Computed properties of ZnHg4S4Se (P1)

This crystal was built from Cd5S4Se (I-4; itself made from CdS by substitution) by replacing 20% of the Cd by Zn in an ordered pattern, then replacing Cd by Hg.

The geometry is from HSE06 (VASP, 450 eV cutoff). Values from r2SCAN (VASP), the machine-learned potential PET-OMat-S and PBEsol (GPAW) follow a separate relaxation.

Computing times, on virtual CPUs of a shared AMD EPYC server
Method | k-points | One run
HSE06 (VASP) | 3×3×2 | not given
PBEsol (GPAW) | 6×6×4 | 4.7 min on 8 CPUs
r2SCAN (VASP) | 6×6×4 | not given
PET-OMat-S | n/a | under 1 s on 1 CPU
One run is the wall time to compute the 10-atom cell from scratch, at fixed geometry with those k-points, plus any analysis of its bands, orbitals and charges, which differs between methods. Semilocal runs correct the energies, forces and stresses of HSE06 (VASP) for a coarse k-mesh, and a single run's time leaves them out.

Spin-orbit coupling is left out of the properties listed below, though the crystal holds Hg. The formation energy's elemental references include the S8 molecule. The HSE06 k-mesh is coarse, which can put its gap about 0.1 eV off.

Triclinic, P1 (No. 1), with a = 5.883 Å, b = 7.178 Å, c = 7.194 Å, α = 80.4°, β = 66.1°, γ = 65.9°
S (0.473, 0.884, 0.706), (0.659, 0.316, 0.899), (0.841, 0.700, 0.081), (0.054, 0.097, 0.297)
Se (0.220, 0.502, 0.518)
Zn (0.782, 0.603, 0.811)
Hg (0.005, 0.998, 0.993), (0.196, 0.404, 0.187), (0.410, 0.798, 0.403), (0.611, 0.197, 0.604)

Zn has 3 S at 2.36 and 1 Se at 2.49 Å.

Method | Band gap (eV) | Formation energy (eV/atom) | Volume per atom (Å³) | Bulk modulus (GPa)
HSE06 | 0.72 | −0.364 | 25.35 | n/a
r2SCAN | 0.12 | −0.346 | 25.29 | n/a
PET-OMat-S | n/a | −0.260 | 26.16 | 50
PBEsol | 0.00 | −0.332 | 24.79 | n/a

In HSE06 the valence edge is mainly S p and Hg d; the conduction edge is mainly Hg s and S s. In VASP, PBEsol gives a formation energy of −0.292 eV/atom (while in GPAW it gives −0.332 eV/atom).

At 0 K, PET-OMat-S finds no imaginary vibration in a supercell of 80 atoms.